Relaxed structures: TaNbPt2

Biaxial strain was applied to TaNbPt2 in the (001) plane. Positive strain is tensile. Indices refer to the conventional cell of the ordered crystal (C2/m). The atoms and the rest of the lattice relaxed, so that the only stress is the imposed one.

TaNbPt2 (C2/m), relaxed in BEEF-vdW (VASP):
{"group": "C2/m", "cell": {"a": 9.327, "b": 5.642, "c": 6.872, "beta": 132.72}, "sites": [["Nb", "4i", 0.0352, 0, 0.8231], ["Pt", "8j", 0.2127, 0.249, 0.6755], ["Ta", "4i", 0.0354, 0.5, 0.8182]]}

TaNbPt2 (C2/m), relaxed in r2SCAN+SOC (our DFT code):
{"group": "C2/m", "cell": {"a": 9.26, "b": 5.572, "c": 6.821, "beta": 132.69}, "sites": [["Nb", "4i", 0.0349, 0, 0.8232], ["Pt", "8j", 0.2126, 0.2489, 0.6754], ["Ta", "4i", 0.0346, 0.5, 0.8166]]}

TaNbPt2 (C2/m), relaxed in vdW-DF2 (SIESTA):
{"group": "C2/m", "cell": {"a": 9.516, "b": 5.783, "c": 7.013, "beta": 132.72}, "sites": [["Nb", "4i", 0.213, 0, 0.1767], ["Pt", "8j", 0.0359, 0.2508, 0.3216], ["Ta", "4i", 0.2166, 0.5, 0.1822]]}

TaNbPt2 (C2/m), +0.8% biaxial strain in the (001) plane, relaxed in r2SCAN (our DFT code):
{"group": "C2/m", "cell": {"a": 9.339, "b": 5.622, "c": 6.829, "beta": 133.09}, "sites": [["Nb", "4i", 0.0339, 0, 0.8216], ["Pt", "8j", 0.2131, 0.2487, 0.6765], ["Ta", "4i", 0.0343, 0.5, 0.8155]]}

TaNbPt2 (C2/m), +0.8% biaxial strain in the (001) plane, relaxed in PBEsol (our DFT code):
{"group": "C2/m", "cell": {"a": 9.276, "b": 5.597, "c": 6.787, "beta": 133.09}, "sites": [["Nb", "4i", 0.0346, 0.5, 0.8219], ["Pt", "8j", 0.2128, 0.251, 0.6757], ["Ta", "4i", 0.035, 0, 0.8176]]}

TaNbPt2 (C2/m), +0.8% biaxial strain in the (001) plane, relaxed in BEEF-vdW (VASP):
{"group": "C2/m", "cell": {"a": 9.402, "b": 5.687, "c": 6.875, "beta": 133.11}, "sites": [["Nb", "4i", 0.0344, 0, 0.8219], ["Pt", "8j", 0.2133, 0.2489, 0.6767], ["Ta", "4i", 0.0349, 0.5, 0.817]]}

TaNbPt2 (C2/m), +1.6% biaxial strain in the (001) plane, relaxed in r2SCAN (our DFT code):
{"group": "C2/m", "cell": {"a": 9.413, "b": 5.667, "c": 6.833, "beta": 133.47}, "sites": [["Nb", "4i", 0.0331, 0.5, 0.8204], ["Pt", "8j", 0.2137, 0.2515, 0.6776], ["Ta", "4i", 0.0338, 0, 0.8143]]}

TaNbPt2 (C2/m), +1.6% biaxial strain in the (001) plane, relaxed in PBEsol (our DFT code):
{"group": "C2/m", "cell": {"a": 9.35, "b": 5.642, "c": 6.792, "beta": 133.47}, "sites": [["Nb", "4i", 0.0339, 0.5, 0.8207], ["Pt", "8j", 0.2133, 0.2511, 0.6768], ["Ta", "4i", 0.0345, 0, 0.8165]]}

TaNbPt2 (C2/m), +1.6% biaxial strain in the (001) plane, relaxed in BEEF-vdW (VASP):
{"group": "C2/m", "cell": {"a": 9.476, "b": 5.732, "c": 6.879, "beta": 133.5}, "sites": [["Nb", "4i", 0.0336, 0.5, 0.8207], ["Pt", "8j", 0.2139, 0.2513, 0.6779], ["Ta", "4i", 0.0344, 0, 0.8158]]}

TaNbPt2 (C2/m), +2.4% biaxial strain in the (001) plane, relaxed in r2SCAN (our DFT code):
{"group": "C2/m", "cell": {"a": 9.488, "b": 5.711, "c": 6.837, "beta": 133.85}, "sites": [["Nb", "4i", 0.0323, 0.5, 0.8193], ["Pt", "8j", 0.2141, 0.2517, 0.6786], ["Ta", "4i", 0.0332, 0, 0.8131]]}

TaNbPt2 (C2/m), +2.4% biaxial strain in the (001) plane, relaxed in PBEsol (our DFT code):
{"group": "C2/m", "cell": {"a": 9.424, "b": 5.686, "c": 6.796, "beta": 133.85}, "sites": [["Nb", "4i", 0.0332, 0, 0.8196], ["Pt", "8j", 0.2139, 0.2487, 0.6779], ["Ta", "4i", 0.0339, 0.5, 0.8152]]}

TaNbPt2 (C2/m), +2.4% biaxial strain in the (001) plane, relaxed in BEEF-vdW (VASP):
{"group": "C2/m", "cell": {"a": 9.551, "b": 5.777, "c": 6.883, "beta": 133.88}, "sites": [["Nb", "4i", 0.0328, 0.5, 0.8195], ["Pt", "8j", 0.2143, 0.2515, 0.679], ["Ta", "4i", 0.0338, 0, 0.8147]]}

TaNbPt2 (C2/m), +2.4% biaxial strain in the (001) plane, relaxed in r2SCAN+SOC (our DFT code):
{"group": "C2/m", "cell": {"a": 9.483, "b": 5.706, "c": 6.832, "beta": 133.84}, "sites": [["Nb", "4i", 0.0324, 0, 0.8196], ["Pt", "8j", 0.2141, 0.2483, 0.6786], ["Ta", "4i", 0.0329, 0.5, 0.8129]]}

TaNbPt2 (C2/m), +2.4% biaxial strain in the (001) plane, relaxed in HSE06 (our DFT code):
{"group": "C2/m", "cell": {"a": 9.461, "b": 5.679, "c": 6.812, "beta": 133.6}, "sites": [["Nb", "4i", 0.0283, 0.5, 0.8195], ["Pt", "8j", 0.213, 0.2528, 0.6778], ["Ta", "4i", 0.033, 0, 0.8104]]}

TaNbPt2 (C2/m), +2.4% biaxial strain in the (001) plane, relaxed in vdW-DF2 (SIESTA):
{"group": "C2/m", "cell": {"a": 9.743, "b": 5.922, "c": 7.019, "beta": 133.95}, "sites": [["Nb", "4i", 0.0339, 0, 0.8196], ["Pt", "8j", 0.2158, 0.2488, 0.6818], ["Ta", "4i", 0.033, 0.5, 0.8146]]}

TaNbPt2 (C2/m), +2.4% biaxial strain in the (001) plane, other dimensions held, relaxed in r2SCAN (our DFT code):
{"group": "C2/m", "cell": {"a": 9.488, "b": 5.711, "c": 6.902, "beta": 133.38}, "sites": [["Nb", "4i", 0.0329, 0, 0.8202], ["Pt", "8j", 0.2138, 0.2485, 0.678], ["Ta", "4i", 0.033, 0.5, 0.813]]}

TaNbPt2 (C2/m), +2.4% biaxial strain in the (001) plane, other dimensions held, relaxed in PBEsol (our DFT code):
{"group": "C2/m", "cell": {"a": 9.424, "b": 5.686, "c": 6.859, "beta": 133.37}, "sites": [["Nb", "4i", 0.0337, 0.5, 0.8203], ["Pt", "8j", 0.2135, 0.2511, 0.6772], ["Ta", "4i", 0.0339, 0, 0.8153]]}

TaNbPt2 (C2/m), +2.4% biaxial strain in the (001) plane, other dimensions held, relaxed in BEEF-vdW (VASP):
{"group": "C2/m", "cell": {"a": 9.551, "b": 5.777, "c": 6.948, "beta": 133.4}, "sites": [["Nb", "4i", 0.0335, 0.5, 0.8205], ["Pt", "8j", 0.214, 0.2513, 0.6783], ["Ta", "4i", 0.0339, 0, 0.815]]}
